Relaxed structures: SrMg6Ag2

In SrMg6Ag2, one Sr atom in 4 was replaced by K or Y. All runs used one cell of 36 atoms, in which the atoms and the lattice relaxed.

SrMg6Ag2 (P4/mmm), relaxed in r2SCAN (VASP) (doubtful: the k-mesh, or the interpolation on it, may be too coarse):
{"group": "P4/mmm", "cell": {"a": 4.464, "c": 10.736}, "sites": [["Ag", "2h", 0.5, 0.5, 0.1302], ["Mg", "1b", 0, 0, 0.5], ["Mg", "1d", 0.5, 0.5, 0.5], ["Mg", "4i", 0, 0.5, 0.2878], ["Sr", "1a", 0, 0, 0]]}

SrMg6Ag2 (P4/mmm), relaxed in PBEsol (VASP) (doubtful: the k-mesh, or the interpolation on it, may be too coarse):
{"group": "P4/mmm", "cell": {"a": 4.436, "c": 10.729}, "sites": [["Ag", "2h", 0.5, 0.5, 0.1283], ["Mg", "1b", 0, 0, 0.5], ["Mg", "1d", 0.5, 0.5, 0.5], ["Mg", "4i", 0, 0.5, 0.2855], ["Sr", "1a", 0, 0, 0]]}

SrMg6Ag2 (P4/mmm), relaxed in OFR2 (VASP) (doubtful: the k-mesh, or the interpolation on it, may be too coarse):
{"group": "P4/mmm", "cell": {"a": 4.433, "c": 10.622}, "sites": [["Ag", "2h", 0.5, 0.5, 0.1297], ["Mg", "1b", 0, 0, 0.5], ["Mg", "1d", 0.5, 0.5, 0.5], ["Mg", "4i", 0, 0.5, 0.2872], ["Sr", "1a", 0, 0, 0]]}

K substituting for Sr in SrMg6Ag2 (P4/mmm), 1 in 4, relaxed in r2SCAN (VASP) (doubtful: the k-mesh, or the interpolation on it, may be too coarse):
{"group": "I4/mmm", "cell": {"a": 8.931, "c": 21.566}, "sites": [["Ag", "16m", 0.2467, 0.2467, 0.4349], ["K", "2a", 0, 0, 0], ["Mg", "4d", 0, 0.5, 0.25], ["Mg", "4e", 0, 0, 0.2497], ["Mg", "8f", 0.25, 0.25, 0.25], ["Mg", "16n", 0, 0.2505, 0.3558], ["Mg", "16n", 0, 0.2506, 0.1436], ["Sr", "2b", 0, 0, 0.5], ["Sr", "4c", 0, 0.5, 0]]}

K substituting for Sr in SrMg6Ag2 (P4/mmm), 1 in 4, relaxed in PBEsol (VASP) (doubtful: the k-mesh, or the interpolation on it, may be too coarse):
{"group": "I4/mmm", "cell": {"a": 8.911, "c": 21.397}, "sites": [["Ag", "16m", 0.2462, 0.2462, 0.4355], ["K", "2a", 0, 0, 0], ["Mg", "4d", 0, 0.5, 0.25], ["Mg", "4e", 0, 0, 0.2493], ["Mg", "8f", 0.25, 0.25, 0.25], ["Mg", "16n", 0, 0.2502, 0.3566], ["Mg", "16n", 0, 0.2506, 0.1422], ["Sr", "2b", 0, 0, 0.5], ["Sr", "4c", 0, 0.5, 0]]}

K substituting for Sr in SrMg6Ag2 (P4/mmm), 1 in 4, relaxed in OFR2 (VASP) (doubtful: the k-mesh, or the interpolation on it, may be too coarse):
{"group": "I4/mmm", "cell": {"a": 8.877, "c": 21.288}, "sites": [["Ag", "16m", 0.247, 0.247, 0.4351], ["K", "2a", 0, 0, 0], ["Mg", "4d", 0, 0.5, 0.25], ["Mg", "4e", 0, 0, 0.2498], ["Mg", "8f", 0.25, 0.25, 0.25], ["Mg", "16n", 0, 0.2502, 0.1434], ["Mg", "16n", 0, 0.2506, 0.3562], ["Sr", "2b", 0, 0, 0.5], ["Sr", "4c", 0, 0.5, 0]]}

Y substituting for Sr in SrMg6Ag2 (P4/mmm), 1 in 4, relaxed in r2SCAN (VASP) (doubtful: the k-mesh, or the interpolation on it, may be too coarse):
{"group": "I4/mmm", "cell": {"a": 8.813, "c": 21.639}, "sites": [["Ag", "16m", 0.2423, 0.2423, 0.0637], ["Mg", "4d", 0, 0.5, 0.25], ["Mg", "4e", 0, 0, 0.2517], ["Mg", "8f", 0.25, 0.25, 0.25], ["Mg", "16n", 0, 0.2471, 0.144], ["Mg", "16n", 0, 0.2497, 0.3578], ["Sr", "2b", 0, 0, 0.5], ["Sr", "4c", 0, 0.5, 0], ["Y", "2a", 0, 0, 0]]}

Y substituting for Sr in SrMg6Ag2 (P4/mmm), 1 in 4, relaxed in PBEsol (VASP) (doubtful: the k-mesh, or the interpolation on it, may be too coarse):
{"group": "I4/mmm", "cell": {"a": 8.769, "c": 21.58}, "sites": [["Ag", "16m", 0.2417, 0.2417, 0.063], ["Mg", "4d", 0, 0.5, 0.25], ["Mg", "4e", 0, 0, 0.2521], ["Mg", "8f", 0.25, 0.25, 0.25], ["Mg", "16n", 0, 0.2472, 0.1435], ["Mg", "16n", 0, 0.2501, 0.359], ["Sr", "2b", 0, 0, 0.5], ["Sr", "4c", 0, 0.5, 0], ["Y", "2a", 0, 0, 0]]}

Y substituting for Sr in SrMg6Ag2 (P4/mmm), 1 in 4, relaxed in OFR2 (VASP) (doubtful: the k-mesh, or the interpolation on it, may be too coarse):
{"group": "I4/mmm", "cell": {"a": 8.739, "c": 21.464}, "sites": [["Ag", "16m", 0.242, 0.242, 0.0634], ["Mg", "4d", 0, 0.5, 0.25], ["Mg", "4e", 0, 0, 0.2517], ["Mg", "8f", 0.25, 0.25, 0.25], ["Mg", "16n", 0, 0.2471, 0.144], ["Mg", "16n", 0, 0.2499, 0.3581], ["Sr", "2b", 0, 0, 0.5], ["Sr", "4c", 0, 0.5, 0], ["Y", "2a", 0, 0, 0]]}
